Orthorhombic Fe2Co3Ni3B4 from first principles

This crystal was built from Co5Ni3B4 (Amm2; itself made from Co2B by substitution) by replacing 40% of the Co by Fe in an ordered pattern.

Method
Structure relaxed by PBEsol in the program VASP. Also run on that structure: r2SCAN (VASP). Relaxed separately: the machine-learned potential MACE-MPA-0.

Computing times, on virtual CPUs of a shared Intel Xeon server
Method | k-points | One run
PBEsol (VASP) | 4×8×8 | 2.6 min on 8 CPUs
r2SCAN (VASP) | 4×8×8 | 10 min on 6 CPUs
MACE-MPA-0 | n/a | under 1 s on 1 CPU
One run is the wall time to compute the 12-atom cell from scratch, at fixed geometry with those k-points, plus any analysis of its bands, orbitals and charges, which differs between methods.

The density of states is a broadened average over interpolated bands, and can be 20% or more from the value at the Fermi level itself. The spins were started parallel, and another order may lie lower.

Structure
The crystal is orthorhombic (Amm2). Its primitive cell in extended XYZ format, in Å:
12
Lattice="7.022 0 0 0 2.0894 3.4807 0 -2.0894 3.4807" pbc="T T T"
B 5.269 -1.014 3.485
B 5.269 1.014 3.485
B 1.753 1.014 3.485
B 1.753 -1.014 3.485
Co 2.344 0 5.24
Co 4.678 0 5.24
Co 0 0 4.059
Fe 3.511 0 2.911
Fe 0 0 6.352
Ni 3.511 0 0.583
Ni 5.843 0 1.723
Ni 1.179 0 1.723

Properties
Property | PBEsol | MACE-MPA-0 | r2SCAN
Formation energy (eV/atom) | −0.309 | −0.258 | n/a
Spin moment per atom (μB) | 0.56 | n/a | 0.79
Volume per atom (Å³) | 8.51 | 8.81 | n/a
Bulk modulus (GPa) | n/a | 241 | n/a
Density of states within 0.4 eV of E_F (states/eV per atom) | 0.92 | n/a | 0.62

It has no band gap in PBEsol, and the states at the Fermi level are mainly Co d, Fe d and Ni d.

Stability
At 0 K, MACE-MPA-0 finds no imaginary vibration in a supercell of 48 atoms. Its PBEsol energy of mixing from Co5Ni3B4 and Fe5Ni3B4 in the Amm2 structure is +10 meV/atom.